Monoclinic AgCuZr2F11 from first principles

AgCuZr2F11 was built from AgPdZr2F11 (C2/m) by replacing Pd by Cu.

Method
We optimised the atoms and lattice with plane-wave PBEsol in Quantum ESPRESSO, keeping the symmetry. For comparison we relaxed it with the machine-learned potential SevenNet-0.

Computing times, on virtual CPUs of a shared Intel Xeon server
Method | k-points | One run
PBEsol (Quantum ESPRESSO) | 5×5×3 | 4.5 min on 8 CPUs
r2SCAN (VASP) | 5×5×3 | not given
SevenNet-0 | n/a | under 1 s on 1 CPU
PBEsol+DMFT (w2dynamics) | 6×6×6 | not given
One run is the wall time to compute the 15-atom cell from scratch, at fixed geometry with those k-points, plus any analysis of its bands, orbitals and charges, which differs between methods. DMFT's k-points and times are for primitive cells, which can have fewer atoms, and one run covers its bands and all the iterations of its loop.

A machine-learned potential finds that this structure, once disturbed, distorts and gains at least 10 meV per atom.

Properties
Property | Method and value
Formation energy (eV/atom) | PBEsol gives −2.890
Volume per atom (Å³) | PBEsol gives 14.54, SevenNet-0 gives 15.31

It has no band gap in PBEsol. Dynamical mean-field theory (PBEsol+DMFT in w2dynamics; U = 9.4 eV and J = 0.98 eV on Cu d; a static U of 12 eV on F p) describes the paramagnet at 600 K. Such results depend on U and J, and a gap is typically 0.6 eV off. The paramagnet is an insulator, whose states are 0% Cu d just below the gap and 0% just above. It has a gap of about 2.7 eV and unscreened d moments of up to 1.0 μB.

Stability
At 0 K, SevenNet-0 finds it unstable, with imaginary vibration at the zone centre (down to 30i cm⁻¹).

Structure
The crystal is monoclinic (C2/m). Its primitive cell in POSCAR format:
AgCuZr2F11
1.0
-1.7714 -3.4056 -4.2202
-1.7714 3.4056 -4.2202
7.7885 0 0.4818
F Zr Cu Ag
11 2 1 1
Direct
0.5 0.5 0.5
0.6668 0.3332 0
0.3332 0.6668 0
0.2431 0.2431 0.65
0.7569 0.7569 0.35
0.2735 0.2735 0.1106
0.7265 0.7265 0.8894
0.8096 0.2308 0.3144
0.1904 0.7692 0.6856
0.7692 0.1904 0.6856
0.2308 0.8096 0.3144
0.4872 0.4872 0.7579
0.5128 0.5128 0.2421
0 0 0.5
0 0 0

Zr has 7 F at 1.96 to 2.16 Å; Cu has 6 F at 2.00 to 2.10 Å; Ag has 8 F at 2.26 to 2.78 Å.